Y2SnC (R-3m)

The starting structure is a calculated one from the Alexandria database (agm001935457).

Method
We optimised the atoms and lattice with plane-wave r2SCAN in our DFT code, keeping the symmetry. For comparison we relaxed it with the hybrid HSE06 (our DFT code), PBEsol (our DFT code) and the machine-learned potential PET-OMat-S.

Computing times, on virtual CPUs of a shared AMD EPYC server
Method | k-points | One run
r2SCAN (our DFT code) | 11×11×11 | 51 s on 1 CPU
r2SCAN (GPAW) | 11×11×11 | not given
PBEsol (our DFT code) | 11×11×11 | 30 s on 1 CPU
rMS-RPBEl (VASP) | 11×11×11 | not given
r2SCAN+SOC (our DFT code) | 11×11×11 | 95 s on 1 CPU
HSE06 (our DFT code) | 9×9×9 | 33 s on 6 CPUs
PET-OMat-S | n/a | under 1 s on 1 CPU
One run is the wall time to compute the 4-atom cell from scratch, at fixed geometry with those k-points, plus any analysis of its bands, orbitals and charges, which differs between methods.

The formation energy's elemental references include diamond-cubic C. The Fermi velocity is from interpolated bands, which at times puts it 10 to 20% too low. HSE06 tends to make a metal's bands too wide and its moments too large, so a GGA is often nearer to measurement. The density of states is a broadened average over interpolated bands, and can be 20% or more from the value at the Fermi level itself.

Structure
The crystal is trigonal (R-3m). Its primitive cell in extended XYZ format, in Å:
4
Lattice="-3.6329 0 0 1.8164 -3.1462 0 1.8164 1.0487 7.8629" pbc="T T T"
C 1.816 -1.049 3.931
Y 0 0 5.274
Y 0 -2.097 2.589
Sn 0 0 0

Stability
At 0 K, PBEsol finds no imaginary vibration at the zone centre.

Properties
Property | r2SCAN | HSE06 | PBEsol | PET-OMat-S
Formation energy (eV/atom) | −0.707 | −0.675 | −0.607 | −0.599
Volume per atom (Å³) | 22.47 | 22.35 | 21.77 | 22.58
Bulk modulus (GPa) | n/a | n/a | 83 | 73
Density of states at E_F (states/eV per atom) | 0.28 | 0.23 | 0.37 | n/a
Shear modulus (GPa) | n/a | n/a | 51 | 45
Debye temperature from elasticity (K) | n/a | n/a | 349 | 329
Highest phonon at Γ (cm⁻¹) | n/a | n/a | 457 | 431
Mean Fermi velocity (10⁵ m/s) | 6.6 | 7.8 | 5.2 | n/a

It has no band gap in r2SCAN, and the states at the Fermi level are mainly Y d and Sn p. It has none in HSE06 either.